Relaxed structures from a DFT study of interstitial Cl in Sc2O3 (Ia-3)

They can include metastable forms and reference structures, such as a clean host or a free molecule. Learned potentials proposed many of the starting structures, and made any amorphous part.

A periodic cell (ClO48Sc32, charge -1), relaxed in DD-RSH-CAM:
81
Lattice="0 0 -9.8336 0 9.8336 0 9.8336 0 0" pbc="T T T"
Sc 0.08 0.079 -9.76
Sc 2.461 7.726 -9.832
O 3.918 1.475 -9.333
O 6.283 3.635 -8.917
O 1.381 6.242 -8.926
O 8.471 8.586 -8.895
O 5.824 6.312 -8.56
O 6.242 0.913 -8.457
O 8.781 1.429 -8.535
O 3.542 4.006 -8.544
O 8.468 5.938 -8.464
O 3.984 8.465 -8.519
O 0.53 3.902 -8.385
O 1.303 8.775 -8.405
Cl 1.677 1.662 -8.172
Sc 4.907 2.418 -7.821
Sc 9.804 7.373 -7.722
Sc 7.725 0.005 -7.378
Sc 2.022 4.909 -7.421
Sc 6.981 4.936 -7.403
Sc 2.803 9.628 -7.218
Sc 9.642 2.608 -7.032
Sc 4.922 7.339 -7.014
O 4.002 1.29 -6.3
O 3.593 5.823 -6.318
O 6.214 8.866 -6.311
O 5.823 3.52 -6.248
O 8.436 4.058 -6.243
O 0.922 6.282 -6.204
O 8.859 8.432 -6.193
O 1.457 0.524 -5.93
O 8.462 1.317 -5.855
O 6.273 6.198 -5.867
O 1.295 3.541 -5.838
O 3.6 8.431 -5.773
Sc 4.874 4.872 -4.966
Sc 2.419 2.021 -4.93
Sc 7.341 2.824 -4.92
Sc 9.813 4.907 -4.892
Sc 2.437 6.978 -4.899
Sc 7.371 7.703 -4.922
Sc 4.949 9.814 -4.93
Sc 9.808 9.807 -4.849
O 6.312 1.279 -4.017
O 3.521 3.592 -4.018
O 8.442 6.2 -3.972
O 1.377 8.467 -3.898
O 3.635 0.922 -3.556
O 0.914 1.382 -3.597
O 8.867 3.527 -3.626
O 6.199 3.971 -3.568
O 3.973 6.271 -3.64
O 5.868 8.441 -3.638
O 1.279 5.824 -3.529
O 8.531 8.836 -3.495
Sc 4.938 2.437 -2.858
Sc 9.832 7.375 -2.778
Sc 2.826 4.921 -2.5
Sc 7.704 4.916 -2.469
Sc 2.117 9.806 -2.463
Sc 7.061 9.831 -2.463
Sc 0.006 2.461 -2.114
Sc 4.917 7.372 -2.134
O 8.589 0.942 -1.367
O 5.944 1.378 -1.374
O 4.06 3.603 -1.408
O 1.317 3.987 -1.382
O 6.201 5.868 -1.398
O 3.645 8.86 -1.405
O 8.838 6.343 -1.309
O 0.943 8.472 -1.25
O 1.43 1.306 -1.061
O 8.433 3.645 -0.98
O 3.528 6.216 -0.972
O 6.343 8.531 -1.001
Sc 2.608 2.815 -0.201
Sc 7.375 2.116 -0.034
Sc 4.909 4.948 -0.027
Sc 9.807 4.988 -0.03
Sc 7.376 7.061 -0.009
Sc 4.988 9.812 -0.032

A periodic cell (ClO48Sc32, charge +2, net moment 1 μB), relaxed in HSE06:
81
Lattice="0 0 -9.8336 0 9.8336 0 9.8336 0 0" pbc="T T T"
Sc 4.958 0.038 -9.812
Sc 2.511 2.888 -9.815
Sc 4.886 4.936 -9.812
Sc 0.02 4.959 -9.824
Sc 7.275 6.925 -9.764
Sc 2.503 7.721 -9.817
Cl 1.173 0.271 -9.291
O 3.66 1.37 -8.896
O 6.292 3.666 -8.896
O 1.372 6.238 -8.876
O 8.419 8.483 -8.832
O 8.724 1.577 -8.478
O 0.943 3.55 -8.54
O 5.809 6.295 -8.497
O 3.986 8.498 -8.535
O 6.286 0.986 -8.439
O 3.63 4.017 -8.427
O 8.51 5.816 -8.436
O 1.279 8.763 -8.08
Sc 4.954 2.5 -7.717
Sc 9.761 7.283 -7.624
Sc 2.117 4.942 -7.37
Sc 2.903 0.066 -7.301
Sc 7.014 4.91 -7.336
Sc 7.726 9.793 -7.319
Sc 0.06 2.506 -6.976
Sc 4.915 7.395 -7.003
O 1.323 0.974 -6.258
O 8.56 3.983 -6.289
O 3.636 5.882 -6.297
O 6.219 8.909 -6.298
O 4.002 1.43 -6.192
O 5.875 3.561 -6.187
O 0.943 6.285 -6.184
O 8.861 8.43 -6.113
O 8.464 1.296 -5.868
O 1.413 3.635 -5.855
O 6.314 6.24 -5.832
O 3.564 8.571 -5.844
Sc 0.032 0.025 -4.897
Sc 4.919 0.035 -4.93
Sc 2.47 2.131 -4.888
Sc 7.391 2.839 -4.918
Sc 0.021 4.882 -4.918
Sc 4.926 4.942 -4.903
Sc 2.495 7.027 -4.941
Sc 7.358 7.718 -4.872
O 6.284 1.346 -4.018
O 3.539 3.656 -3.967
O 8.466 6.197 -3.987
O 1.412 8.543 -4.031
O 0.951 1.39 -3.595
O 8.899 3.537 -3.613
O 1.343 5.816 -3.578
O 4.005 6.344 -3.605
O 5.858 8.493 -3.623
O 3.639 0.959 -3.532
O 6.226 4.013 -3.515
O 8.596 8.903 -3.309
Sc 0.086 7.276 -2.941
Sc 4.899 2.516 -2.823
Sc 6.929 0.092 -2.549
Sc 2.835 4.946 -2.451
Sc 7.715 4.958 -2.47
Sc 2.164 9.819 -2.511
Sc 0.012 2.517 -2.098
Sc 4.939 7.395 -2.108
O 8.498 1.012 -1.404
O 1.3 4.034 -1.375
O 6.191 5.872 -1.367
O 1.019 8.322 -1.411
O 3.69 8.914 -1.374
O 5.831 1.43 -1.314
O 3.987 3.578 -1.289
O 8.875 6.518 -1.254
O 1.483 1.381 -1.018
O 8.446 3.708 -0.962
O 3.532 6.255 -0.92
O 6.508 8.605 -0.94
Sc 9.08 9.05 -0.788
Sc 7.307 2.206 -0.071

A periodic cell (ClO48Sc32, charge +2, atomic moments summing to 0.9 μB), relaxed in r2SCAN:
81
Lattice="0 0 -9.8336 0 9.8336 0 9.8336 0 0" pbc="T T T"
Sc 7.309 2.115 -9.817
Sc 2.54 7.637 -9.757
Sc 0.814 0.821 -9.024
O 3.296 1.248 -8.887
O 6.29 3.617 -8.901
O 1.389 6.125 -8.888
O 8.301 8.46 -8.754
O 0.936 3.293 -8.603
O 5.849 6.298 -8.558
O 8.819 1.438 -8.501
O 3.632 3.986 -8.473
O 8.536 5.801 -8.466
O 4.019 8.425 -8.52
O 6.119 0.944 -8.445
O 1.355 8.83 -8.407
Sc 4.872 2.462 -7.717
Sc 9.807 7.342 -7.745
Sc 7.664 0.001 -7.366
Sc 2.099 4.881 -7.374
Sc 6.989 4.916 -7.39
Sc 2.914 9.742 -7.269
Sc 4.934 7.332 -7.014
Sc 9.718 2.559 -6.921
O 1.229 0.943 -6.54
O 8.477 4.027 -6.276
O 3.597 5.827 -6.332
O 6.179 8.887 -6.306
O 3.963 1.366 -6.198
O 5.813 3.505 -6.225
O 0.917 6.298 -6.221
O 8.879 8.426 -6.223
O 1.345 3.626 -5.862
O 6.288 6.189 -5.863
O 8.406 1.301 -5.837
O 3.547 8.496 -5.801
Sc 2.438 2.113 -4.954
Sc 9.796 9.817 -4.962
Sc 7.325 2.811 -4.907
Sc 4.895 4.906 -4.932
Sc 9.802 4.934 -4.927
Sc 2.431 7 -4.928
Sc 7.348 7.722 -4.945
Sc 4.919 9.817 -4.906
O 6.271 1.283 -3.988
O 3.486 3.61 -4.016
O 8.401 6.193 -3.998
O 1.355 8.537 -3.977
O 0.926 1.385 -3.699
O 8.879 3.524 -3.647
O 1.26 5.845 -3.554
O 3.954 6.298 -3.646
O 5.819 8.419 -3.638
O 8.496 8.909 -3.597
O 3.604 0.926 -3.539
O 6.179 3.97 -3.539
Sc 9.767 7.303 -2.9
Sc 4.898 2.458 -2.843
Sc 2.139 0.001 -2.524
Sc 2.806 4.939 -2.503
Sc 7.699 4.896 -2.466
Sc 6.929 9.798 -2.52
Sc 0.031 2.519 -2.176
Sc 4.891 7.36 -2.117
O 8.464 0.998 -1.472
O 1.291 4.014 -1.427
O 6.197 5.857 -1.419
O 3.58 8.873 -1.381
O 5.816 1.385 -1.3
O 4.03 3.572 -1.347
O 8.884 6.273 -1.311
O 1.015 8.178 -1.269
O 1.482 1.367 -1.026
O 8.432 3.584 -0.964
O 6.266 8.548 -0.951
Cl 9.445 9.297 -1.02
O 3.529 6.183 -0.945
Sc 2.564 2.937 -0.099
Sc 4.951 4.934 -0.025
Sc 9.804 4.886 -0.021
Sc 7.354 7.011 -0.02
Sc 4.877 9.822 -0.022

A periodic cell (ClO48Sc32, atomic moments summing to 0.9 μB), relaxed in r2SCAN:
81
Lattice="0 0 -9.8336 0 9.8336 0 9.8336 0 0" pbc="T T T"
Sc 4.868 0.032 -9.781
Sc 7.375 2.124 -9.8
Sc 0.013 4.831 -9.763
Sc 4.944 4.928 -9.81
Sc 7.379 7.019 -9.819
Sc 2.49 7.711 -9.772
O 6.322 3.655 -8.865
O 1.416 6.173 -8.866
O 8.432 8.528 -8.868
O 3.486 1.315 -8.843
O 8.911 1.362 -8.559
O 0.99 3.47 -8.524
O 5.86 6.331 -8.518
O 3.963 8.464 -8.485
O 6.196 0.972 -8.393
O 3.649 3.99 -8.444
O 8.544 5.851 -8.423
O 1.269 8.902 -8.436
Sc 4.918 2.485 -7.691
Sc 0.011 7.361 -7.728
Sc 2.792 0.014 -7.372
Sc 2.144 4.907 -7.368
Sc 7.021 4.944 -7.356
Sc 7.721 9.828 -7.37
Sc 0.005 2.445 -7.04
Sc 4.935 7.401 -7.005
O 1.299 0.964 -6.325
O 8.549 3.977 -6.331
O 3.663 5.865 -6.304
O 6.201 8.907 -6.279
O 3.965 1.412 -6.19
O 5.862 3.558 -6.186
O 0.972 6.308 -6.212
O 8.909 8.409 -6.207
O 8.445 1.31 -5.904
O 1.404 3.621 -5.87
O 6.348 6.25 -5.812
O 3.499 8.56 -5.828
Sc 0.005 4.905 -4.97
Sc 0.079 9.83 -4.994
Sc 4.882 0.021 -4.911
Sc 2.463 2.13 -4.904
Sc 7.382 2.818 -4.922
Sc 4.959 4.956 -4.887
Sc 2.5 7 -4.945
Sc 7.388 7.783 -4.876
O 6.191 1.401 -4.013
O 3.551 3.644 -3.987
O 8.575 6.26 -3.979
O 1.312 8.465 -3.946
O 8.212 9.58 -3.933
O 0.953 1.373 -3.648
O 8.902 3.531 -3.641
O 1.422 5.676 -3.614
O 4.003 6.324 -3.605
O 5.783 8.507 -3.575
O 3.603 0.949 -3.499
O 6.227 4.025 -3.509
Sc 4.879 2.52 -2.826
Sc 0.344 7.06 -2.696
Sc 6.814 0.201 -2.45
Sc 2.882 4.882 -2.427
Sc 7.776 4.91 -2.445
Sc 2.096 9.814 -2.445
Sc 9.821 2.441 -2.121
Cl 8.282 8.277 -2.086
Sc 4.91 7.42 -2.047
O 8.472 1.038 -1.387
O 1.311 3.951 -1.386
O 6.258 5.875 -1.375
O 3.612 8.935 -1.363
O 3.995 3.541 -1.266
O 9.075 6.089 -1.258
O 1.065 8.355 -1.25
O 5.778 1.482 -1.242
O 1.361 1.254 -0.942
O 8.439 3.608 -0.92
O 3.541 6.21 -0.918
O 6.122 8.545 -0.739
Sc 9.777 9.78 -0.054
Sc 2.46 2.791 -0.002
